K2LiSb (Cmcm)

K2LiSb was modelled from K2AuSb (Cmcm) by replacing Au by Ag, then replacing Ag by Li.

Method
GPAW relaxed the cell in PBE, with GPAW's PBE PAW data sets, plane waves to 550 eV, Gaussian smearing of 0.02 eV. That geometry also served for the hybrid HSE06 (VASP) and mBJ (VASP). A copy was also relaxed with the machine-learned potential PET-OMAD-S.

Computing times, on virtual CPUs of a shared server
Method | k-points | One run
PBE (GPAW) | 4×4×4 | 3.9 min on 2 CPUs
mBJ (VASP) | 4×4×4 | not given
HSE06 (VASP) | 2×2×2 | not given
PET-OMAD-S | n/a | under 1 s on 1 CPU
One run is the wall time to compute the 8-atom cell from scratch, at fixed geometry with those k-points, plus any analysis of its bands, orbitals and charges, which differs between methods.

Structure
{"space_group": "Cmcm (No. 63)", "abc_angstrom": [10.601, 8.651, 6.297], "angles": [90, 90, 90], "sites": [["K", "8g", 0.1694, 0.3644, 0.25], ["Sb", "4c", 0, 0.7477, 0.25], ["Li", "4a", 0, 0, 0]]}

Stability
At 0 K, PBE finds no imaginary vibration at the zone centre.

Properties
Property | Method and value
Band gap (eV) | PBE gives 0.82, HSE06 gives 1.36, mBJ gives 1.80
Formation energy (eV/atom) | PBE gives −0.487, PET-OMAD-S gives −0.484
Volume per atom (Å³) | PBE gives 36.10, PET-OMAD-S gives 34.40
Bulk modulus (GPa) | PBE gives 15, PET-OMAD-S gives 15
Harmonic-mean electron mass (m_e) | PBE gives 0.158, mBJ gives 0.266
Harmonic-mean hole mass (m_e) | PBE gives 1.53, mBJ gives 2.28
Shear modulus (GPa) | PBE gives 8, PET-OMAD-S gives 8
Debye temperature from elasticity (K) | PBE gives 187, PET-OMAD-S gives 186
Highest TO phonon at Γ (cm⁻¹) | PBE gives 440, PET-OMAD-S gives 444

In PBE the gap is indirect; the valence edge is mainly Sb p; the conduction edge is mainly Sb s and K s.